Relaxed structures: Yb5Sn3

One point defect at a time was put into Yb5Sn3: Sn vacancy (10-fold site); C interstitial. The perfect cell has 32 atoms. Its lattice was held, and the atoms relaxed.

Yb5Sn3 (I4/mcm), relaxed in r2SCAN:
{"group": "I4/mcm", "cell": {"a": 7.988, "c": 14.807}, "sites": [["Sn", "4a", 0, 0, 0.25], ["Sn", "8h", 0.1286, 0.3714, 0.5], ["Yb", "4c", 0, 0, 0], ["Yb", "16l", 0.1691, 0.3309, 0.1479]]}

Yb5Sn3 (started in I4/mcm), relaxed in PBEsol (doubtful: it relaxed to a cell whose proportions differ from the given one's by over 8%):
{"group": "Fmmm", "cell": {"a": 11.188, "b": 11.188, "c": 14.462}, "sites": [["Sn", "8f", 0.25, 0.25, 0.25], ["Sn", "8g", 0.1297, 0, 0.5], ["Sn", "8h", 0, 0.1298, 0], ["Yb", "8e", 0.25, 0.25, 0], ["Yb", "16m", 0, 0.1675, 0.3506], ["Yb", "16n", 0.1675, 0, 0.1494]]}

A neutral Sn vacancy (10-fold site) in Yb5Sn3 (I4/mcm), 32-atom cell, relaxed in r2SCAN:
{"group": "C222", "cell": {"a": 11.297, "b": 14.807, "c": 11.297}, "sites": [["Sn", "2b", 0, 0.5, 0], ["Sn", "2c", 0, 0.5, 0.5], ["Sn", "2d", 0, 0, 0.5], ["Sn", "4k", 0.25, 0.25, 0.1201], ["Sn", "4k", 0.25, 0.25, 0.3801], ["Sn", "8l", 0.1201, 0.2494, 0.7513], ["Yb", "4g", 0, 0.2661, 0], ["Yb", "4h", 0, 0.2547, 0.5], ["Yb", "8l", 0.0826, 0.1035, 0.2561], ["Yb", "8l", 0.0845, 0.3997, 0.2513], ["Yb", "8l", 0.2478, 0.1017, 0.5834], ["Yb", "8l", 0.2489, 0.3982, 0.9162]]}

A neutral Sn vacancy (10-fold site) in Yb5Sn3 (I4/mcm), 32-atom cell, relaxed in PBEsol (doubtful: it relaxed to a cell whose proportions differ from the given one's by over 8%):
{"group": "C222", "cell": {"a": 11.188, "b": 14.462, "c": 11.188}, "sites": [["Sn", "2b", 0, 0.5, 0], ["Sn", "2c", 0, 0.5, 0.5], ["Sn", "2d", 0, 0, 0.5], ["Sn", "4k", 0.25, 0.25, 0.1192], ["Sn", "4k", 0.25, 0.25, 0.3811], ["Sn", "8l", 0.119, 0.249, 0.7509], ["Yb", "4g", 0, 0.2648, 0], ["Yb", "4h", 0, 0.2526, 0.5], ["Yb", "8l", 0.0845, 0.1019, 0.2549], ["Yb", "8l", 0.0849, 0.4007, 0.2514], ["Yb", "8l", 0.2487, 0.3994, 0.9148], ["Yb", "8l", 0.2488, 0.1004, 0.5844]]}

A neutral C interstitial in Yb5Sn3 (I4/mcm), 32-atom cell, relaxed in r2SCAN:
33
Lattice="-3.9941 3.9941 -7.4034 3.9941 -3.9941 -7.4034 -7.9882 -7.9882 0" pbc="T T T"
Yb -4.033 -4.028 -14.779
Yb -0.027 -0.022 -14.778
Yb -5.456 -6.589 -12.58
Yb -2.653 -1.405 -12.587
C -8.016 -4.022 -11.094
Sn -3.973 -4.015 -11.076
Sn -0.041 -0.079 -11.076
Yb -5.413 -9.407 -9.578
Yb -2.639 -6.633 -9.579
Yb -6.773 -5.267 -9.645
Yb -5.439 -1.445 -9.559
Yb -2.611 1.383 -9.56
Yb -1.378 -2.673 -9.537
Sn -2.995 -9.047 -7.493
Sn -5.053 -6.989 -7.493
Yb -4.028 -4.033 -7.376
Sn -3.002 -1.053 -7.399
Yb -0.022 -0.027 -7.374
Sn -5.047 0.992 -7.399
Sn -1.059 -5.053 -7.329
Sn -9.038 -5.043 -7.286
Sn -6.999 -3.005 -7.282
Sn 0.998 -2.996 -7.324
Yb -6.589 -5.456 -5.176
Yb -1.405 -2.653 -5.184
Yb -5.362 -1.368 -5.194
Yb -2.684 1.311 -5.195
Yb -5.274 -9.268 -5.123
Yb -2.772 -6.766 -5.125
Sn -4.015 -3.973 -3.673
Sn -0.079 -0.041 -3.673
Yb -5.267 -6.773 -2.242
Yb -2.673 -1.378 -2.134

A neutral C interstitial in Yb5Sn3 (I4/mcm), 32-atom cell, relaxed in PBEsol (doubtful: it relaxed to a cell whose proportions differ from the given one's by over 8%):
33
Lattice="-3.9555 3.9555 -7.2311 3.9555 -3.9555 -7.2311 -7.911 -7.911 0" pbc="T T T"
Yb -3.988 -3.988 -14.434
Yb -0.027 -0.027 -14.435
Yb -5.396 -6.53 -12.257
Yb -2.642 -1.373 -12.27
C -7.941 -3.986 -10.835
Sn -3.957 -3.975 -10.819
Sn -0.04 -0.059 -10.818
Yb -5.341 -9.296 -9.392
Yb -2.629 -6.584 -9.392
Yb -6.702 -5.224 -9.407
Yb -5.378 -1.422 -9.36
Yb -2.593 1.363 -9.36
Yb -1.351 -2.664 -9.346
Sn -2.96 -8.966 -7.315
Sn -5.011 -6.915 -7.315
Sn -1.058 -5.013 -7.166
Yb -3.988 -3.988 -7.203
Sn 0.998 -2.957 -7.167
Sn -2.965 -1.05 -7.231
Yb -0.027 -0.027 -7.204
Sn -5.005 0.991 -7.231
Sn -8.956 -5.001 -7.101
Sn -6.925 -2.97 -7.102
Yb -5.234 -9.19 -5.013
Yb -2.737 -6.692 -5.012
Yb -6.53 -5.396 -5.026
Yb -1.373 -2.642 -5.039
Yb -5.291 -1.335 -5.046
Yb -2.68 1.276 -5.046
Sn -3.975 -3.957 -3.587
Sn -0.059 -0.04 -3.587
Yb -5.224 -6.702 -2.176
Yb -2.664 -1.351 -2.115
